Relaxed structures: Mo3S4

In Mo3S4, one Mo atom in 12 was replaced by Cr, Nb or Sb. All runs used one cell of 28 atoms, in which the atoms and the lattice relaxed.

Mo3S4 (R-3), relaxed in r2SCAN+rVV10:
{"group": "R-3", "cell": {"a": 9.186, "c": 10.914}, "sites": [["Mo", "18f", 0.0139, 0.8389, 0.3896], ["S", "6c", 0, 0, 0.2193], ["S", "18f", 0.0166, 0.6387, 0.2472]]}

Cr substituting for Mo in Mo3S4 (R-3), 1 in 12, relaxed in r2SCAN:
28
Lattice="0.0085 5.3034 7.2648 4.5806 2.6486 -7.257 -4.6413 2.6738 -7.2864" pbc="T T T"
S -0.066 5.3 -12.139
Mo -0.902 4.013 -10.274
Mo 1.517 5.198 -10.323
Mo -0.733 6.687 -10.272
S -1.247 7.829 -8.19
Mo 0.66 3.94 -7.874
Mo -1.579 5.41 -7.882
Mo 0.838 6.608 -7.9
S -0.03 5.345 -6.029
S -1.226 2.495 -4.661
S 3.005 5.644 -4.563
S -1.868 7.745 -4.581
S 1.807 2.834 -2.68
S -3.045 4.957 -2.728
S 1.195 8.111 -2.697
S -0.051 5.411 -1.188
S -1.819 2.467 -0.96
S -1.556 8.284 -0.892
Mo -0.876 4.066 0.606
Mo 1.499 5.209 0.628
Cr -0.699 6.722 0.601
S 1.189 2.784 0.937
S -2.736 5.596 0.878
S 1.472 7.587 0.926
Mo 0.667 3.9 3.022
Mo -1.547 5.413 2.983
Mo 0.84 6.575 3.007
S -0.016 5.286 4.865

Cr substituting for Mo in Mo3S4 (R-3), 1 in 12, relaxed in PBEsol:
28
Lattice="0.0106 5.2394 7.2142 4.5147 2.6016 -7.1941 -4.5872 2.6311 -7.2295" pbc="T T T"
S -0.076 5.209 -12.035
Mo -0.934 3.926 -10.19
Mo 1.51 5.1 -10.234
Mo -0.73 6.618 -10.195
S -1.582 2.936 -8.074
S -1.213 7.732 -8.12
Mo 0.639 3.842 -7.809
Mo -1.597 5.346 -7.806
Mo 0.851 6.523 -7.827
S -0.036 5.259 -5.977
S -1.188 2.483 -4.623
S 2.921 5.569 -4.517
S -1.847 7.61 -4.535
S 1.774 2.819 -2.651
S -2.979 4.883 -2.711
S 1.144 7.97 -2.671
S -0.048 5.348 -1.169
S -1.789 2.403 -0.952
Mo -0.895 3.994 0.6
Mo 1.515 5.117 0.62
Cr -0.675 6.655 0.615
S 1.145 2.723 0.934
S -2.705 5.552 0.869
S 1.487 7.477 0.925
Mo 0.65 3.822 3.002
Mo -1.556 5.365 2.965
Mo 0.86 6.506 2.999
S -0.027 5.22 4.83

Cr substituting for Mo in Mo3S4 (R-3), 1 in 12, relaxed in r2SCAN+rVV10:
28
Lattice="0.0086 5.2763 7.2251 4.5571 2.6336 -7.2162 -4.6132 2.656 -7.2437" pbc="T T T"
S -0.066 5.269 -12.09
Mo 1.516 5.163 -10.267
Mo -0.904 3.988 -10.219
Mo -0.72 6.659 -10.219
S -1.226 7.8 -8.143
Mo 0.657 3.907 -7.824
Mo -1.573 5.385 -7.829
Mo 0.847 6.569 -7.85
S -0.025 5.311 -5.973
S -1.209 2.497 -4.639
S -1.844 7.687 -4.554
S 2.964 5.614 -4.538
S 1.786 2.839 -2.66
S -3.002 4.93 -2.712
S 1.179 8.048 -2.678
S -0.046 5.376 -1.202
S -1.795 2.432 -0.955
S -1.564 8.236 -0.883
Mo -0.88 4.043 0.6
Mo 1.502 5.174 0.618
Cr -0.685 6.687 0.596
S 1.17 2.751 0.932
S -2.731 5.582 0.876
S 1.489 7.547 0.926
Mo 0.659 3.876 3.005
Mo -1.545 5.392 2.973
Mo 0.848 6.544 3.002
S -0.016 5.258 4.86

Cr substituting for Mo in Mo3S4 (R-3), 1 in 12, relaxed in HSE06:
28
Lattice="0.0087 5.2732 7.2747 4.5394 2.6165 -7.2543 -4.5972 2.6398 -7.2828" pbc="T T T"
S -0.08 5.23 -12.116
Mo 1.506 5.146 -10.325
Mo -0.74 6.63 -10.283
Mo -0.893 3.974 -10.246
S -1.24 7.747 -8.196
Mo 0.681 3.894 -7.871
Mo -1.553 5.347 -7.882
Mo 0.839 6.552 -7.871
S -0.021 5.277 -6.035
S -1.224 2.464 -4.656
S 2.991 5.594 -4.585
S -1.838 7.668 -4.57
S 1.777 2.82 -2.674
S -3.042 4.913 -2.704
S 1.184 8.045 -2.68
S -0.042 5.373 -1.172
S -1.794 2.464 -0.979
S -1.527 8.215 -0.875
Mo -0.862 4.035 0.594
Mo 1.488 5.176 0.635
Cr -0.711 6.68 0.605
S -2.713 5.536 0.918
S 1.449 7.525 0.948
S 1.191 2.774 0.952
Mo 0.669 3.862 3.036
Mo -1.538 5.368 3.016
Mo 0.831 6.509 3.008
S -0.007 5.249 4.863

Nb substituting for Mo in Mo3S4 (R-3), 1 in 12, relaxed in r2SCAN:
28
Lattice="0.0276 5.3042 7.2262 4.6275 2.8171 -7.328 -4.6574 2.8016 -7.3517" pbc="T T T"
S 0 5.57 -12.26
Mo -0.889 4.286 -10.432
Mo 1.527 5.444 -10.364
Mo -0.694 6.944 -10.403
S -1.605 3.242 -8.403
S -1.237 8.093 -8.305
S 2.772 5.317 -8.246
Mo 0.67 4.136 -7.995
Mo -1.525 5.67 -8.036
Mo 0.847 6.829 -8.026
S 0.014 5.558 -6.162
S -1.84 7.911 -4.69
S -1.242 2.588 -4.609
S 3.1 5.855 -4.612
S 1.23 8.336 -2.853
S 1.845 2.968 -2.775
S -3.073 5.058 -2.783
S -0.04 5.371 -1.309
Nb -0.74 6.935 0.368
Mo -0.822 4.095 0.64
Mo 1.514 5.239 0.624
S 1.516 7.715 0.82
S 1.23 2.803 0.878
S -2.783 5.622 0.879
Mo 0.878 6.63 2.94
Mo 0.735 3.925 2.981
Mo -1.493 5.459 2.966
S 0.073 5.325 4.818

Nb substituting for Mo in Mo3S4 (R-3), 1 in 12, relaxed in PBEsol:
28
Lattice="0.0036 5.2311 7.2181 4.5876 2.7333 -7.302 -4.5459 2.7049 -7.2858" pbc="T T T"
S 0.068 5.412 -12.173
Mo -0.849 4.141 -10.35
Mo 1.604 5.272 -10.316
Mo -0.619 6.816 -10.345
S -1.582 3.136 -8.322
S -1.154 7.91 -8.26
S 2.773 5.142 -8.208
Mo -1.514 5.532 -7.95
Mo 0.69 3.98 -7.937
Mo 0.912 6.682 -7.935
S 1.817 8.245 -6.362
S 0.029 5.393 -6.109
S -1.183 2.538 -4.586
S 3.033 5.733 -4.596
S -1.76 7.722 -4.628
S 1.82 2.947 -2.757
S 1.211 8.127 -2.792
S -2.96 4.938 -2.725
S 0.006 5.218 -1.287
Nb -0.711 6.756 0.437
Mo -0.862 3.983 0.621
Mo 1.559 5.143 0.591
S 1.19 2.755 0.882
S 1.551 7.571 0.861
Mo 0.713 3.838 2.984
Mo -1.523 5.389 3.004
Mo 0.903 6.542 2.965
S 0.06 5.244 4.816

Nb substituting for Mo in Mo3S4 (R-3), 1 in 12, relaxed in r2SCAN+rVV10:
28
Lattice="0.0178 5.2656 7.1916 4.6073 2.7839 -7.2898 -4.621 2.7706 -7.3025" pbc="T T T"
S 0.018 5.51 -12.21
Mo -0.881 4.239 -10.371
Mo 1.544 5.377 -10.317
Mo -0.67 6.889 -10.346
S -1.618 3.206 -8.348
S -1.21 8.035 -8.259
S 2.773 5.245 -8.206
Mo -1.526 5.62 -7.967
Mo 0.862 6.768 -7.959
Mo 0.667 4.086 -7.945
S -3.412 5.531 -6.422
S 0.01 5.496 -6.096
S -1.812 7.823 -4.657
S -1.218 2.584 -4.588
S 3.058 5.796 -4.591
S 1.826 2.96 -2.755
S -3.024 5.015 -2.751
S 1.21 8.237 -2.827
S -0.024 5.318 -1.325
Nb -0.733 6.861 0.372
Mo -0.832 4.052 0.626
Mo 1.522 5.19 0.608
S 1.528 7.654 0.826
S -2.787 5.588 0.896
Mo 0.879 6.581 2.936
Mo 0.72 3.884 2.976
Mo -1.502 5.425 2.967
S 0.063 5.283 4.819

Nb substituting for Mo in Mo3S4 (R-3), 1 in 12, relaxed in HSE06:
28
Lattice="0.0412 5.2465 7.2235 4.5867 2.7934 -7.3214 -4.6359 2.7734 -7.3594" pbc="T T T"
S -0.02 5.511 -12.247
Mo -0.884 4.252 -10.41
Mo 1.498 5.393 -10.364
Mo -0.731 6.902 -10.434
S -1.597 3.216 -8.407
S 2.749 5.262 -8.263
S -1.238 8.034 -8.305
Mo -1.508 5.627 -8.064
Mo 0.667 4.098 -8.007
Mo 0.839 6.767 -8.012
S -3.413 5.522 -6.489
S 0.001 5.5 -6.183
S -1.82 7.821 -4.704
S -1.236 2.568 -4.617
S 3.098 5.799 -4.632
S 1.227 8.246 -2.861
S 1.824 2.961 -2.761
S -3.101 5.006 -2.767
S -0.047 5.31 -1.288
Nb -0.734 6.883 0.362
Mo -0.817 4.036 0.635
Mo 1.483 5.169 0.648
S 1.504 7.631 0.82
S -2.756 5.56 0.89
Mo 0.891 6.544 2.942
Mo 0.754 3.87 2.984
Mo -1.473 5.398 2.968
S 0.091 5.271 4.803

Sb substituting for Mo in Mo3S4 (R-3), 1 in 12, relaxed in r2SCAN:
28
Lattice="0.0037 5.3814 7.2007 4.6551 2.8263 -7.2899 -4.7169 2.858 -7.3191" pbc="T T T"
S 0.006 5.664 -12.203
Mo -0.889 4.364 -10.364
Mo 1.533 5.512 -10.292
Mo -0.703 7.007 -10.318
S -1.897 3.486 -8.44
S 2.745 5.371 -8.157
S -1.256 8.211 -8.223
Mo 0.583 4.265 -7.981
Mo -1.588 5.788 -7.976
Mo 0.817 6.896 -7.994
S 1.819 8.405 -6.363
S -0.073 5.667 -6.115
S -1.22 2.438 -4.569
S -1.91 8.062 -4.638
S 3.091 5.911 -4.542
S 1.865 3.036 -2.799
S -3.104 5.121 -2.792
S 1.173 8.469 -2.786
S 0.051 5.24 -1.45
Sb -0.761 6.972 0.046
Mo -0.834 4.138 0.677
Mo 1.474 5.363 0.665
S 1.665 7.853 0.827
S 1.217 2.887 0.901
Mo 0.705 4.028 2.969
Mo 0.876 6.703 2.955
Mo -1.576 5.481 3.093
S 0.037 5.405 4.86

Sb substituting for Mo in Mo3S4 (R-3), 1 in 12, relaxed in PBEsol:
28
Lattice="-0.0057 5.2707 7.1363 4.5784 2.7731 -7.2345 -4.6345 2.8122 -7.2573" pbc="T T T"
S 0.001 5.568 -12.113
Mo -0.917 4.276 -10.289
Mo -0.694 6.936 -10.253
Mo 1.532 5.389 -10.217
S -1.928 3.42 -8.388
S -1.205 8.1 -8.166
S 2.692 5.23 -8.094
Mo 0.56 4.141 -7.896
Mo -1.598 5.704 -7.909
Mo 0.839 6.803 -7.901
S 1.722 2.447 -6.305
S 1.759 8.277 -6.266
S -0.069 5.563 -6.057
S -1.864 7.868 -4.619
S -1.189 2.421 -4.532
S 3.013 5.79 -4.531
S 1.815 3.021 -2.778
S -3.017 5.028 -2.756
S 1.098 8.269 -2.771
S 0.063 5.105 -1.464
Sb -0.716 6.874 0.042
Mo -0.872 4.046 0.631
Mo 1.479 5.249 0.625
S 1.167 2.807 0.884
Mo 0.883 6.583 2.916
Mo 0.693 3.892 2.96
Mo -1.586 5.384 3.081
S 0.057 5.294 4.821

Sb substituting for Mo in Mo3S4 (R-3), 1 in 12, relaxed in r2SCAN+rVV10:
28
Lattice="0.0097 5.3417 7.1481 4.5897 2.771 -7.207 -4.7175 2.8329 -7.2665" pbc="T T T"
S -0.047 5.591 -12.115
Mo -0.95 4.295 -10.271
Mo 1.474 5.431 -10.196
Mo -0.749 6.939 -10.229
S -1.969 3.423 -8.356
S 2.692 5.272 -8.071
S -1.278 8.142 -8.145
Mo 0.533 4.182 -7.882
Mo -1.635 5.719 -7.884
Mo 0.772 6.811 -7.899
S 1.68 2.448 -6.294
S 1.746 8.348 -6.296
S -0.113 5.583 -6.015
S -1.216 2.443 -4.551
S -1.932 7.971 -4.601
S 2.999 5.83 -4.486
S -3.079 5.086 -2.769
S 1.821 3.01 -2.743
S 1.102 8.35 -2.741
S 0.044 5.191 -1.478
Sb -0.747 6.913 0.035
Mo -0.853 4.106 0.664
Mo 1.466 5.314 0.653
S 1.177 2.837 0.907
Mo 0.686 3.978 2.966
Mo 0.868 6.652 2.958
Mo -1.581 5.45 3.069
S 0.016 5.353 4.858

Sb substituting for Mo in Mo3S4 (R-3), 1 in 12, relaxed in HSE06:
28
Lattice="0.0069 5.3526 7.187 4.6199 2.8012 -7.2665 -4.677 2.8267 -7.2952" pbc="T T T"
S 0.007 5.593 -12.152
Mo -0.878 4.319 -10.325
Mo -0.714 6.955 -10.298
Mo 1.512 5.473 -10.24
S -1.879 3.467 -8.408
S -1.248 8.149 -8.198
S 2.726 5.338 -8.13
Mo 0.576 4.252 -7.977
Mo -1.571 5.751 -7.947
Mo 0.83 6.87 -7.945
S 1.813 8.347 -6.318
S -0.063 5.641 -6.108
S -1.219 2.419 -4.576
S -1.897 7.991 -4.612
S 3.088 5.88 -4.542
S 1.846 3.007 -2.79
S -3.097 5.08 -2.759
S 1.167 8.41 -2.779
S 0.064 5.194 -1.433
Sb -0.736 6.924 0.042
Mo -0.818 4.112 0.668
Mo 1.456 5.301 0.684
S 1.634 7.787 0.822
S 1.214 2.852 0.911
Mo 0.718 3.965 2.993
Mo 0.857 6.642 2.957
Mo -1.535 5.452 3.097
S 0.064 5.358 4.852
